Relaxed structures: KTlO

Films of KTlO with (010) faces were cut to different thicknesses. Each has the bulk's composition, and bare surfaces. The in-plane lattice was held at the bulk's, and all atoms relaxed.

KTlO (C2/m), relaxed in HSE06 (VASP):
{"group": "C2/m", "cell": {"a": 13.052, "b": 3.642, "c": 6.321, "beta": 106.98}, "sites": [["K", "4i", 0.1304, 0, 0.3483], ["O", "4i", 0.2495, 0.5, 0.2131], ["Tl", "4i", 0.1391, 0.5, 0.8495]]}

KTlO (C2/m), relaxed in PBEsol (GPAW):
{"group": "C2/m", "cell": {"a": 12.816, "b": 3.592, "c": 6.221, "beta": 106.91}, "sites": [["K", "4i", 0.1288, 0, 0.3459], ["O", "4i", 0.2498, 0, 0.7824], ["Tl", "4i", 0.1369, 0.5, 0.8479]]}

The (010) surface of KTlO (C2/m), 3.6 Å film, relaxed in HSE06 (VASP):
12
Lattice="12.7302 0.0061 0 -1.2542 6.1961 0 0 0 14.8023" pbc="T T F"
Tl 2.871 1.551 5.746
Tl 8.605 4.651 5.746
O 4.386 0.964 7.402
K 7.027 1.472 7.403
K 11.441 1.635 7.399
O 1.352 2.137 7.4
O 10.124 4.065 7.4
K 0.035 4.567 7.399
K 4.449 4.73 7.403
O 7.09 5.238 7.402
Tl 2.867 1.55 9.056
Tl 8.609 4.652 9.056

The (010) surface of KTlO (C2/m), 3.6 Å film, relaxed in PBEsol (GPAW):
12
Lattice="12.5115 0.0027 0 -1.2343 6.0977 0 0 0 14.8023" pbc="T T F"
Tl 2.815 1.522 5.757
Tl 8.463 4.579 5.757
O 4.337 0.926 7.398
K 6.926 1.462 7.396
K 11.224 1.59 7.406
O 1.301 2.124 7.404
O 9.976 3.976 7.404
K 0.053 4.51 7.406
K 4.351 4.638 7.396
O 6.94 5.174 7.398
Tl 2.824 1.528 9.045
Tl 8.453 4.572 9.045

The (010) surface of KTlO (C2/m), 3.6 Å film, relaxed in r2SCAN (VASP):
12
Lattice="12.6563 0.0179 0 -1.2411 6.1364 0 0 0 14.8023" pbc="T T F"
Tl 2.857 1.54 5.74
Tl 8.559 4.614 5.74
O 4.378 0.958 7.403
K 7.003 1.483 7.405
K 11.361 1.612 7.398
O 1.33 2.119 7.399
O 10.086 4.035 7.399
K 0.054 4.542 7.398
K 4.413 4.671 7.405
O 7.037 5.196 7.403
Tl 2.851 1.537 9.062
Tl 8.564 4.617 9.062

The (010) surface of KTlO (C2/m), 5.4 Å film, relaxed in HSE06 (VASP):
18
Lattice="12.7302 0.0061 0 -1.2542 6.1961 0 0 0 16.6046" pbc="T T F"
Tl 1.712 1.445 6.398
K 7.736 1.813 6.438
K 3.74 4.389 6.438
Tl 9.764 4.757 6.398
O 3.365 0.07 6.682
O 8.111 6.132 6.682
Tl 4.534 1.231 8.302
K 10.648 1.634 8.302
O 2.648 2.69 8.302
O 8.828 3.512 8.302
K 0.828 4.568 8.302
Tl 6.942 4.971 8.302
O 3.365 0.07 9.922
O 8.111 6.132 9.922
Tl 1.712 1.445 10.207
K 7.736 1.813 10.167
K 3.74 4.389 10.167
Tl 9.764 4.757 10.207

The (010) surface of KTlO (C2/m), 5.4 Å film, relaxed in PBEsol (GPAW):
18
Lattice="12.5115 0.0027 0 -1.2343 6.0977 0 0 0 16.6046" pbc="T T F"
Tl 1.586 1.375 6.487
K 7.6 1.819 6.455
K 3.677 4.281 6.455
Tl 9.691 4.725 6.487
O 3.296 0.05 6.68
O 7.982 6.05 6.68
Tl 4.468 1.198 8.302
K 10.51 1.627 8.302
O 2.594 2.673 8.302
O 8.683 3.427 8.302
K 0.767 4.474 8.302
Tl 6.809 4.902 8.302
O 3.296 0.05 9.925
O 7.982 6.05 9.925
Tl 1.586 1.375 10.118
K 7.6 1.819 10.15
K 3.677 4.281 10.15
Tl 9.691 4.725 10.118

The (010) surface of KTlO (C2/m), 5.4 Å film, relaxed in r2SCAN (VASP):
18
Lattice="12.6563 0.0179 0 -1.2411 6.1364 0 0 0 16.6046" pbc="T T F"
K 7.709 1.818 6.435
K 3.706 4.337 6.435
Tl 1.622 1.436 6.455
Tl 9.793 4.719 6.455
O 3.313 0.079 6.673
O 8.103 6.075 6.673
Tl 4.512 1.226 8.302
K 10.639 1.625 8.302
O 2.632 2.71 8.302
O 8.783 3.444 8.302
K 0.776 4.529 8.302
Tl 6.904 4.928 8.302
O 3.313 0.079 9.931
O 8.103 6.075 9.931
Tl 1.622 1.436 10.15
Tl 9.793 4.719 10.15
K 7.709 1.818 10.169
K 3.706 4.337 10.169

The (010) surface of KTlO (C2/m), 7.2 Å film, relaxed in HSE06 (VASP):
24
Lattice="12.7302 0.0061 0 -1.2542 6.1961 0 0 0 18.4069" pbc="T T F"
Tl 2.809 1.825 6.192
Tl 8.667 4.377 6.192
K 6.934 1.549 6.769
K 4.542 4.653 6.769
O 4.391 0.531 7.046
O 7.085 5.671 7.046
K 10.305 1.308 7.867
K 1.171 4.894 7.867
O 2.997 2.968 8.282
O 8.479 3.234 8.282
Tl 4.575 1.428 9.172
Tl 1.163 1.673 9.235
Tl 10.313 4.53 9.235
Tl 6.901 4.774 9.172
O 2.741 0.133 10.125
O 8.735 6.069 10.125
K 8.163 1.799 10.54
K 3.313 4.403 10.54
O 1.347 2.57 11.36
O 10.129 3.632 11.36
K 11.534 1.558 11.638
K -0.058 4.644 11.638
Tl 2.929 1.276 12.214
Tl 8.547 4.926 12.214

The (010) surface of KTlO (C2/m), 7.2 Å film, relaxed in PBEsol (GPAW):
24
Lattice="12.5115 0.0027 0 -1.2343 6.0977 0 0 0 18.4069" pbc="T T F"
Tl 2.652 1.791 6.268
Tl 8.625 4.31 6.268
K 6.822 1.542 6.764
K 4.455 4.559 6.764
O 4.326 0.542 7.037
O 6.951 5.558 7.037
K 10.163 1.291 7.868
K 1.115 4.809 7.868
O 2.942 2.967 8.32
O 8.336 3.133 8.32
Tl 4.516 1.405 9.158
Tl 1.123 1.646 9.249
Tl 10.155 4.455 9.249
Tl 6.761 4.696 9.158
O 2.697 0.083 10.087
O 8.58 6.017 10.087
K 7.987 1.762 10.539
K 3.29 4.338 10.539
O 1.313 2.508 11.37
O 9.964 3.592 11.37
K 11.328 1.511 11.643
K -0.051 4.589 11.643
Tl 2.987 1.26 12.139
Tl 8.291 4.841 12.139

The (010) surface of KTlO (C2/m), 7.2 Å film, relaxed in r2SCAN (VASP):
24
Lattice="12.6563 0.0179 0 -1.2411 6.1364 0 0 0 18.4069" pbc="T T F"
Tl 2.735 1.823 6.219
Tl 8.68 4.331 6.219
K 6.885 1.559 6.759
K 4.531 4.595 6.759
O 4.365 0.536 7.027
O 7.05 5.618 7.027
K 10.257 1.304 7.852
K 1.158 4.85 7.852
O 2.988 2.973 8.302
O 8.427 3.182 8.302
Tl 4.569 1.411 9.168
Tl 1.139 1.666 9.239
Tl 10.276 4.488 9.239
Tl 6.846 4.743 9.168
O 2.72 0.104 10.105
O 8.695 6.05 10.105
K 8.107 1.791 10.555
K 3.308 4.363 10.555
O 1.342 2.541 11.38
O 10.073 3.613 11.38
K 11.479 1.536 11.648
K -0.064 4.618 11.648
Tl 2.973 1.254 12.188
Tl 8.442 4.9 12.188
